Relaxed structures: Cr23C6

In Cr23C6, one Cr atom in 23 (4-fold site) was replaced by Mg or Al. All runs used one cell of 29 atoms, in which the atoms and the lattice relaxed.

Mg substituting for Cr (4-fold site) in Cr23C6 (Fm-3m), 1 in 23, relaxed in r2SCAN:
{"group": "F-43m", "cell": {"a": 10.549}, "sites": [["C", "24f", 0, 0, 0.2728], ["Cr", "4a", 0, 0, 0], ["Cr", "4c", 0.25, 0.25, 0.25], ["Cr", "16e", 0.1031, 0.1031, 0.6031], ["Cr", "16e", 0.123, 0.123, 0.377], ["Cr", "48h", 0.0008, 0.1703, 0.8297], ["Mg", "4d", 0.25, 0.25, 0.75]]}

Mg substituting for Cr (4-fold site) in Cr23C6 (Fm-3m), 1 in 23, relaxed in PBEsol:
{"group": "F-43m", "cell": {"a": 10.501}, "sites": [["C", "24f", 0, 0, 0.2722], ["Cr", "4a", 0, 0, 0], ["Cr", "4c", 0.25, 0.25, 0.25], ["Cr", "16e", 0.103, 0.103, 0.603], ["Cr", "16e", 0.1231, 0.1231, 0.3769], ["Cr", "48h", 0.0003, 0.1698, 0.8302], ["Mg", "4d", 0.25, 0.25, 0.75]]}

Al substituting for Cr (4-fold site) in Cr23C6 (Fm-3m), 1 in 23, relaxed in r2SCAN:
{"group": "F-43m", "cell": {"a": 10.52}, "sites": [["Al", "4d", 0.25, 0.25, 0.75], ["C", "24f", 0, 0, 0.274], ["Cr", "4a", 0, 0, 0], ["Cr", "4c", 0.25, 0.25, 0.25], ["Cr", "16e", 0.107, 0.107, 0.607], ["Cr", "16e", 0.1221, 0.1221, 0.3779], ["Cr", "48h", 0.0015, 0.1702, 0.8298]]}

Al substituting for Cr (4-fold site) in Cr23C6 (Fm-3m), 1 in 23, relaxed in PBEsol:
{"group": "F-43m", "cell": {"a": 10.473}, "sites": [["Al", "4d", 0.25, 0.25, 0.75], ["C", "24f", 0, 0, 0.2732], ["Cr", "4a", 0, 0, 0], ["Cr", "4c", 0.25, 0.25, 0.25], ["Cr", "16e", 0.1069, 0.1069, 0.6069], ["Cr", "16e", 0.122, 0.122, 0.378], ["Cr", "48h", 0.001, 0.1698, 0.8302]]}
